Relaxed structures: Mo

In pure Mo, one Mo atom in 32 was replaced by Fe or W. All runs used one cell of 32 atoms, in which the atoms and the lattice relaxed.

Fe substituting for Mo in Mo (Im-3m), 1 in 32, spin-polarized, relaxed in PBEsol (VASP):
{"group": "Fm-3m", "cell": {"a": 12.494}, "sites": [["Fe", "4a", 0, 0, 0], ["Mo", "4b", 0, 0, 0.5], ["Mo", "8c", 0.25, 0.25, 0.25], ["Mo", "24d", 0, 0.25, 0.25], ["Mo", "24e", 0, 0, 0.2477], ["Mo", "32f", 0.1248, 0.1248, 0.1248], ["Mo", "32f", 0.1249, 0.1249, 0.3751]]}

W substituting for Mo in Mo (Im-3m), 1 in 32, relaxed in PBEsol (VASP):
{"group": "Fm-3m", "cell": {"a": 12.527}, "sites": [["Mo", "4b", 0, 0, 0.5], ["Mo", "8c", 0.25, 0.25, 0.25], ["Mo", "24d", 0, 0.25, 0.25], ["Mo", "24e", 0, 0, 0.25], ["Mo", "32f", 0.125, 0.125, 0.375], ["Mo", "32f", 0.1251, 0.1251, 0.1251], ["W", "4a", 0, 0, 0]]}
